Relaxed structures: MnNiCl2Br2

Sheets with different numbers of (100) layers were taken from layered MnNiCl2Br2, stacked as in the bulk. Indices refer to the conventional cell of the ordered crystal (C2/m). Each sheet stands free in vacuum, and its atoms and in-plane lattice relaxed.

A sheet of MnNiCl2Br2 (C2/m), 1 layer, spin-polarized, relaxed in rVV10:
6
Lattice="6.3648 0 0 0 3.677 0 0 0 16.1245" pbc="T T F"
Br 2.045 0 6.48
Cl 5.364 1.839 6.759
Ni 0 0 8.062
Mn 3.182 1.839 8.062
Cl 1.001 1.839 9.365
Br 4.319 0 9.644

A sheet of MnNiCl2Br2 (C2/m), 2 layers, spin-polarized, relaxed in rVV10:
12
Lattice="6.3721 0 0 0 3.6772 0 0 0 22.1679" pbc="T T F"
Br 2.066 0 6.467
Cl 5.391 1.839 6.744
Ni 0.021 0 8.048
Mn 3.2 1.839 8.046
Cl 1.017 1.839 9.357
Br 4.351 0 9.615
Br 2.881 1.839 12.553
Cl 6.215 0 12.811
Mn 4.031 0 14.122
Ni 0.839 1.839 14.12
Cl 1.841 0 15.424
Br 5.165 1.839 15.701
